Relaxed structures: CdZnS2

In CdZnS2, every Cd atom was replaced by Be, Sn or Pb. Each began in the structure of CdZnS2, and the atoms and the lattice relaxed within its symmetry.

CdZnS2 (P-4m2), relaxed in PBEsol (Quantum ESPRESSO):
{"group": "P-4m2", "cell": {"a": 3.923, "c": 5.648}, "sites": [["Cd", "1c", 0.5, 0.5, 0.5], ["S", "2g", 0, 0.5, 0.7759], ["Zn", "1a", 0, 0, 0]]}

BeZnS2 (P-4m2), relaxed in RPBE (GPAW):
{"group": "P-4m2", "cell": {"a": 3.667, "c": 5.286}, "sites": [["Be", "1c", 0.5, 0.5, 0.5], ["S", "2g", 0, 0.5, 0.7207], ["Zn", "1a", 0, 0, 0]]}

SnZnS2 (P-4m2), unstable to distortion according to a learned potential, relaxed in RPBE (GPAW):
{"group": "P-4m2", "cell": {"a": 4.137, "c": 6.416}, "sites": [["S", "2g", 0, 0.5, 0.8009], ["Sn", "1c", 0.5, 0.5, 0.5], ["Zn", "1a", 0, 0, 0]]}

PbZnS2 (P-4m2), unstable to distortion according to a learned potential, relaxed in RPBE (GPAW):
{"group": "P-4m2", "cell": {"a": 4.199, "c": 6.416}, "sites": [["Pb", "1c", 0.5, 0.5, 0.5], ["S", "2g", 0, 0.5, 0.8056], ["Zn", "1a", 0, 0, 0]]}

PbZnS2 (P-4m2), unstable to distortion according to a learned potential, relaxed in BLYP (SIESTA):
{"group": "P-4m2", "cell": {"a": 4.258, "c": 6.496}, "sites": [["Pb", "1c", 0.5, 0.5, 0.5], ["S", "2g", 0, 0.5, 0.8058], ["Zn", "1a", 0, 0, 0]]}

PbZnS2 (P-4m2), held on the lattice of CdZnS2, relaxed in PBEsol (Quantum ESPRESSO):
{"group": "P-4m2", "cell": {"a": 3.923, "c": 5.648}, "sites": [["Pb", "1c", 0.5, 0.5, 0.5], ["S", "2g", 0, 0.5, 0.8155], ["Zn", "1a", 0, 0, 0]]}

PbZnS2 (P-4m2), held on the lattice of CdZnS2, relaxed in RPBE (GPAW):
{"group": "P-4m2", "cell": {"a": 4.047, "c": 5.804}, "sites": [["Pb", "1c", 0.5, 0.5, 0.5], ["S", "2g", 0, 0.5, 0.8126], ["Zn", "1a", 0, 0, 0]]}
